Relaxed structures: TaCoSi

In TaCoSi, one Ta atom in 8 was replaced by Zr, Hf or W. All runs used one cell of 24 atoms, in which the atoms and the lattice relaxed.

TaCoSi (F-43m), relaxed in rVV10 (our DFT code):
{"group": "F-43m", "cell": {"a": 5.659}, "sites": [["Co", "4d", 0.25, 0.25, 0.75], ["Si", "4b", 0, 0, 0.5], ["Ta", "4a", 0, 0, 0]]}

TaCoSi (F-43m), relaxed in TM (VASP):
{"group": "F-43m", "cell": {"a": 5.578}, "sites": [["Co", "4d", 0.25, 0.25, 0.75], ["Si", "4b", 0, 0, 0.5], ["Ta", "4a", 0, 0, 0]]}

TaCoSi (F-43m), relaxed in r2SCAN+SOC (our DFT code):
{"group": "F-43m", "cell": {"a": 5.591}, "sites": [["Co", "4d", 0.25, 0.25, 0.75], ["Si", "4b", 0, 0, 0.5], ["Ta", "4a", 0, 0, 0]]}

Zr substituting for Ta in TaCoSi (F-43m), 1 in 8, relaxed in r2SCAN (our DFT code):
{"group": "F-43m", "cell": {"a": 11.229}, "sites": [["Co", "16e", 0.125, 0.125, 0.625], ["Co", "16e", 0.1279, 0.1279, 0.1279], ["Si", "4c", 0.25, 0.25, 0.25], ["Si", "4d", 0.25, 0.25, 0.75], ["Si", "24f", 0, 0, 0.2527], ["Ta", "4b", 0, 0, 0.5], ["Ta", "24g", 0.0001, 0.25, 0.25], ["Zr", "4a", 0, 0, 0]]}

Zr substituting for Ta in TaCoSi (F-43m), 1 in 8, relaxed in PBEsol (VASP):
{"group": "F-43m", "cell": {"a": 11.188}, "sites": [["Co", "16e", 0.125, 0.125, 0.625], ["Co", "16e", 0.1277, 0.1277, 0.1277], ["Si", "4c", 0.25, 0.25, 0.25], ["Si", "4d", 0.25, 0.25, 0.75], ["Si", "24f", 0, 0, 0.2524], ["Ta", "4b", 0, 0, 0.5], ["Ta", "24g", 0, 0.25, 0.25], ["Zr", "4a", 0, 0, 0]]}

Zr substituting for Ta in TaCoSi (F-43m), 1 in 8, relaxed in rVV10 (our DFT code):
{"group": "F-43m", "cell": {"a": 11.36}, "sites": [["Co", "16e", 0.125, 0.125, 0.625], ["Co", "16e", 0.1278, 0.1278, 0.1278], ["Si", "4c", 0.25, 0.25, 0.25], ["Si", "4d", 0.25, 0.25, 0.75], ["Si", "24f", 0, 0, 0.2525], ["Ta", "4b", 0, 0, 0.5], ["Ta", "24g", 0.0001, 0.25, 0.25], ["Zr", "4a", 0, 0, 0]]}

Zr substituting for Ta in TaCoSi (F-43m), 1 in 8, relaxed in TM (VASP):
{"group": "F-43m", "cell": {"a": 11.198}, "sites": [["Co", "16e", 0.125, 0.125, 0.625], ["Co", "16e", 0.1277, 0.1277, 0.1277], ["Si", "4c", 0.25, 0.25, 0.25], ["Si", "4d", 0.25, 0.25, 0.75], ["Si", "24f", 0, 0, 0.2525], ["Ta", "4b", 0, 0, 0.5], ["Ta", "24g", 0, 0.25, 0.75], ["Zr", "4a", 0, 0, 0]]}

Zr substituting for Ta in TaCoSi (F-43m), 1 in 8, relaxed in r2SCAN+SOC (our DFT code):
{"group": "F-43m", "cell": {"a": 11.226}, "sites": [["Co", "16e", 0.125, 0.125, 0.625], ["Co", "16e", 0.1279, 0.1279, 0.1279], ["Si", "4c", 0.25, 0.25, 0.25], ["Si", "4d", 0.25, 0.25, 0.75], ["Si", "24f", 0, 0, 0.2527], ["Ta", "4b", 0, 0, 0.5], ["Ta", "24g", 0.0001, 0.25, 0.25], ["Zr", "4a", 0, 0, 0]]}

Hf substituting for Ta in TaCoSi (F-43m), 1 in 8, relaxed in r2SCAN (our DFT code):
{"group": "F-43m", "cell": {"a": 11.22}, "sites": [["Co", "16e", 0.125, 0.125, 0.625], ["Co", "16e", 0.1277, 0.1277, 0.1277], ["Hf", "4a", 0, 0, 0], ["Si", "4c", 0.25, 0.25, 0.25], ["Si", "4d", 0.25, 0.25, 0.75], ["Si", "24f", 0, 0, 0.2516], ["Ta", "4b", 0, 0, 0.5], ["Ta", "24g", 0.0002, 0.25, 0.25]]}

Hf substituting for Ta in TaCoSi (F-43m), 1 in 8, relaxed in PBEsol (VASP):
{"group": "F-43m", "cell": {"a": 11.18}, "sites": [["Co", "16e", 0.125, 0.125, 0.625], ["Co", "16e", 0.1274, 0.1274, 0.1274], ["Hf", "4a", 0, 0, 0], ["Si", "4c", 0.25, 0.25, 0.25], ["Si", "4d", 0.25, 0.25, 0.75], ["Si", "24f", 0, 0, 0.2515], ["Ta", "4b", 0, 0, 0.5], ["Ta", "24g", 0, 0.25, 0.25]]}

Hf substituting for Ta in TaCoSi (F-43m), 1 in 8, relaxed in rVV10 (our DFT code):
{"group": "F-43m", "cell": {"a": 11.353}, "sites": [["Co", "16e", 0.125, 0.125, 0.625], ["Co", "16e", 0.1276, 0.1276, 0.1276], ["Hf", "4a", 0, 0, 0], ["Si", "4c", 0.25, 0.25, 0.25], ["Si", "4d", 0.25, 0.25, 0.75], ["Si", "24f", 0, 0, 0.2515], ["Ta", "4b", 0, 0, 0.5], ["Ta", "24g", 0, 0.25, 0.25]]}

Hf substituting for Ta in TaCoSi (F-43m), 1 in 8, relaxed in TM (VASP):
{"group": "F-43m", "cell": {"a": 11.188}, "sites": [["Co", "16e", 0.125, 0.125, 0.625], ["Co", "16e", 0.1274, 0.1274, 0.1274], ["Hf", "4a", 0, 0, 0], ["Si", "4c", 0.25, 0.25, 0.25], ["Si", "4d", 0.25, 0.25, 0.75], ["Si", "24f", 0, 0, 0.2515], ["Ta", "4b", 0, 0, 0.5], ["Ta", "24g", 0, 0.25, 0.25]]}

Hf substituting for Ta in TaCoSi (F-43m), 1 in 8, relaxed in r2SCAN+SOC (our DFT code):
{"group": "F-43m", "cell": {"a": 11.217}, "sites": [["Co", "16e", 0.125, 0.125, 0.625], ["Co", "16e", 0.1277, 0.1277, 0.1277], ["Hf", "4a", 0, 0, 0], ["Si", "4c", 0.25, 0.25, 0.25], ["Si", "4d", 0.25, 0.25, 0.75], ["Si", "24f", 0, 0, 0.2516], ["Ta", "4b", 0, 0, 0.5], ["Ta", "24g", 0.0002, 0.25, 0.25]]}

W substituting for Ta in TaCoSi (F-43m), 1 in 8, relaxed in r2SCAN (our DFT code):
{"group": "F-43m", "cell": {"a": 11.164}, "sites": [["Co", "16e", 0.1229, 0.1229, 0.1229], ["Co", "16e", 0.1251, 0.1251, 0.6251], ["Si", "4c", 0.25, 0.25, 0.25], ["Si", "4d", 0.25, 0.25, 0.75], ["Si", "24f", 0, 0, 0.2495], ["Ta", "4b", 0, 0, 0.5], ["Ta", "24g", 0.0003, 0.25, 0.75], ["W", "4a", 0, 0, 0]]}

W substituting for Ta in TaCoSi (F-43m), 1 in 8, relaxed in PBEsol (VASP):
{"group": "F-43m", "cell": {"a": 11.129}, "sites": [["Co", "16e", 0.123, 0.123, 0.123], ["Co", "16e", 0.1251, 0.1251, 0.6251], ["Si", "4c", 0.25, 0.25, 0.25], ["Si", "4d", 0.25, 0.25, 0.75], ["Si", "24f", 0, 0, 0.2495], ["Ta", "4b", 0, 0, 0.5], ["Ta", "24g", 0.0002, 0.25, 0.75], ["W", "4a", 0, 0, 0]]}

W substituting for Ta in TaCoSi (F-43m), 1 in 8, relaxed in rVV10 (our DFT code):
{"group": "F-43m", "cell": {"a": 11.298}, "sites": [["Co", "16e", 0.123, 0.123, 0.123], ["Co", "16e", 0.1251, 0.1251, 0.6251], ["Si", "4c", 0.25, 0.25, 0.25], ["Si", "4d", 0.25, 0.25, 0.75], ["Si", "24f", 0, 0, 0.2496], ["Ta", "4b", 0, 0, 0.5], ["Ta", "24g", 0.0002, 0.25, 0.75], ["W", "4a", 0, 0, 0]]}

W substituting for Ta in TaCoSi (F-43m), 1 in 8, relaxed in TM (VASP):
{"group": "F-43m", "cell": {"a": 11.138}, "sites": [["Co", "16e", 0.1231, 0.1231, 0.1231], ["Co", "16e", 0.1251, 0.1251, 0.6251], ["Si", "4c", 0.25, 0.25, 0.25], ["Si", "4d", 0.25, 0.25, 0.75], ["Si", "24f", 0, 0, 0.2495], ["Ta", "4b", 0, 0, 0.5], ["Ta", "24g", 0.0002, 0.25, 0.75], ["W", "4a", 0, 0, 0]]}

W substituting for Ta in TaCoSi (F-43m), 1 in 8, relaxed in r2SCAN+SOC (our DFT code):
{"group": "F-43m", "cell": {"a": 11.162}, "sites": [["Co", "16e", 0.1229, 0.1229, 0.1229], ["Co", "16e", 0.1251, 0.1251, 0.6251], ["Si", "4c", 0.25, 0.25, 0.25], ["Si", "4d", 0.25, 0.25, 0.75], ["Si", "24f", 0, 0, 0.2495], ["Ta", "4b", 0, 0, 0.5], ["Ta", "24g", 0.0003, 0.25, 0.75], ["W", "4a", 0, 0, 0]]}
